Relaxed structures: PtNi2In

In PtNi2In, every Pt atom was replaced by Co, Cu or Pd. Each began in the structure of PtNi2In, and the atoms and the lattice relaxed within its symmetry.

PtNi2In (I-4m2), relaxed in rMS-RPBEl (VASP):
{"group": "I-4m2", "cell": {"a": 3.833, "c": 7.585}, "sites": [["In", "2c", 0, 0.5, 0.25], ["Ni", "2a", 0, 0, 0], ["Ni", "2d", 0, 0.5, 0.75], ["Pt", "2b", 0, 0, 0.5]]}

CoNi2In (I-4m2), spin-polarized, relaxed in PBEsol (VASP):
{"group": "I-4m2", "cell": {"a": 3.744, "c": 7.137}, "sites": [["Co", "2b", 0, 0, 0.5], ["In", "2c", 0, 0.5, 0.25], ["Ni", "2a", 0, 0, 0], ["Ni", "2d", 0, 0.5, 0.75]]}

CoNi2In (I-4m2), spin-polarized, relaxed in rMS-RPBEl (VASP):
{"group": "I-4m2", "cell": {"a": 3.71, "c": 7.505}, "sites": [["Co", "2b", 0, 0, 0.5], ["In", "2c", 0, 0.5, 0.25], ["Ni", "2a", 0, 0, 0], ["Ni", "2d", 0, 0.5, 0.75]]}

CuNi2In (I-4m2), relaxed in PBEsol (VASP):
{"group": "I-4m2", "cell": {"a": 3.742, "c": 7.32}, "sites": [["Cu", "2b", 0, 0, 0.5], ["In", "2c", 0, 0.5, 0.25], ["Ni", "2a", 0, 0, 0], ["Ni", "2d", 0, 0.5, 0.75]]}

CuNi2In (I-4m2), relaxed in rMS-RPBEl (VASP):
{"group": "I-4m2", "cell": {"a": 3.769, "c": 7.344}, "sites": [["Cu", "2b", 0, 0, 0.5], ["In", "2c", 0, 0.5, 0.25], ["Ni", "2a", 0, 0, 0], ["Ni", "2d", 0, 0.5, 0.75]]}

PdNi2In (I-4m2), relaxed in PBEsol (VASP):
{"group": "I-4m2", "cell": {"a": 3.846, "c": 7.365}, "sites": [["In", "2c", 0, 0.5, 0.25], ["Ni", "2a", 0, 0, 0], ["Ni", "2d", 0, 0.5, 0.75], ["Pd", "2b", 0, 0, 0.5]]}

PdNi2In (I-4m2), relaxed in rMS-RPBEl (VASP):
{"group": "I-4m2", "cell": {"a": 3.871, "c": 7.407}, "sites": [["In", "2c", 0, 0.5, 0.25], ["Ni", "2a", 0, 0, 0], ["Ni", "2d", 0, 0.5, 0.75], ["Pd", "2b", 0, 0, 0.5]]}

CuNi2In (I-4m2), held on the lattice of PtNi2In, spin-polarized, relaxed in r2SCAN (VASP):
{"group": "I-4m2", "cell": {"a": 3.839, "c": 7.591}, "sites": [["Cu", "2b", 0, 0, 0.5], ["In", "2c", 0, 0.5, 0.25], ["Ni", "2a", 0, 0, 0], ["Ni", "2d", 0, 0.5, 0.75]]}

CuNi2In (I-4m2), held on the lattice of PtNi2In, spin-polarized, relaxed in PBEsol (VASP):
{"group": "I-4m2", "cell": {"a": 3.816, "c": 7.558}, "sites": [["Cu", "2b", 0, 0, 0.5], ["In", "2c", 0, 0.5, 0.25], ["Ni", "2a", 0, 0, 0], ["Ni", "2d", 0, 0.5, 0.75]]}

CuNi2In (I-4m2), held on the lattice of PtNi2In, spin-polarized, relaxed in rMS-RPBEl (VASP):
{"group": "I-4m2", "cell": {"a": 3.833, "c": 7.586}, "sites": [["Cu", "2b", 0, 0, 0.5], ["In", "2c", 0, 0.5, 0.25], ["Ni", "2a", 0, 0, 0], ["Ni", "2d", 0, 0.5, 0.75]]}
